Relaxed structures: PbSe

In PbSe, one Pb atom in 16 was replaced by Be or Gd. All runs used one cell of 32 atoms, in which the atoms and the lattice relaxed.

PbSe (Fm-3m), relaxed in optPBE-vdW (VASP):
{"group": "Fm-3m", "cell": {"a": 6.243}, "sites": [["Pb", "4a", 0, 0, 0], ["Se", "4b", 0, 0, 0.5]]}

Gd substituting for Pb in PbSe (Fm-3m), 1 in 16, spin-polarized, relaxed in PBEsol (our DFT code):
{"group": "Im-3m", "cell": {"a": 12.188}, "sites": [["Gd", "2a", 0, 0, 0], ["Pb", "6b", 0, 0, 0.5], ["Pb", "24h", 0, 0.2504, 0.2504], ["Se", "8c", 0.25, 0.25, 0.25], ["Se", "12d", 0, 0.25, 0.5], ["Se", "12e", 0, 0, 0.2404]]}

Gd substituting for Pb in PbSe (Fm-3m), 1 in 16, spin-polarized, relaxed in r2SCAN (our DFT code):
{"group": "Im-3m", "cell": {"a": 12.339}, "sites": [["Gd", "2a", 0, 0, 0], ["Pb", "6b", 0, 0, 0.5], ["Pb", "24h", 0, 0.2505, 0.2505], ["Se", "8c", 0.25, 0.25, 0.25], ["Se", "12d", 0, 0.25, 0.5], ["Se", "12e", 0, 0, 0.2392]]}
